K4Sn4As2BiSb (I4mm)

K4Sn4As2BiSb was built from K2Mg2AsBi (P4mm) by replacing 50% of the Bi by Sb in an ordered pattern, then replacing Mg by Sn.

The geometry is from r2SCAN (our DFT code, 500 eV cutoff) under symmetry constraints. Values from the hybrid HSE06 (our DFT code) and PBEsol (our DFT code) follow a separate relaxation.

Computing times, on virtual CPUs of a shared AMD EPYC server
Method | k-points | One run
r2SCAN (our DFT code) | 4×4×4 | 86 s on 1 CPU
r2SCAN (GPAW) | 4×4×4 | not given
PBEsol (our DFT code) | 4×4×4 | 60 s on 1 CPU
r2SCAN+SOC (our DFT code) | 4×4×4 | 60 s on 4 CPUs
OFR2 (VASP) | 4×4×4 | not given
HSE06 (our DFT code) | 3×3×3 | 94 s on 2 CPUs
One run is the wall time to compute the 12-atom cell from scratch, at fixed geometry with those k-points, plus any analysis of its bands, orbitals and charges, which differs between methods. Semilocal runs correct the energies, forces and stresses of HSE06 (our DFT code) for a coarse k-mesh, and a single run's time leaves them out.

The cell's proportions changed by 25% as it relaxed. A machine-learned potential finds that this structure, once disturbed, distorts and gains at least 92 meV per atom.

The crystal is tetragonal (I4mm). Its primitive cell in POSCAR format:
K4Sn4As2BiSb
1.0
-5.4194 5.4194 0
-5.4194 -5.4194 0
5.4194 0 7.3286
Sn K As Sb Bi
4 4 2 1 1
Direct
0.0888 0.0888 0.6697
0.5809 0.5809 0.6697
0.5809 0.0888 0.6697
0.0888 0.5809 0.6697
0.9937 0.9937 0.9874
0.4945 0.4945 0.989
0.1552 0.6552 0.3103
0.6552 0.1552 0.3103
0.4092 0.9092 0.8183
0.9092 0.4092 0.8183
0.2334 0.2334 0.4668
0.7332 0.7332 0.4665

Property | r2SCAN | HSE06 | PBEsol
Formation energy (eV/atom) | −0.256 | −0.206 | −0.227
Volume per atom (Å³) | 35.87 | 35.87 | 34.91
Highest TO phonon at Γ (cm⁻¹) | n/a | n/a | 144

It has no band gap in r2SCAN. It has none in HSE06 either. The hybrid r2SCANh in the program VASP has no result, as it ends with partly filled bands, in which exact exchange at long range can trap a run.

At 0 K, PBEsol finds it unstable, with imaginary vibration at the zone centre (down to 40i cm⁻¹).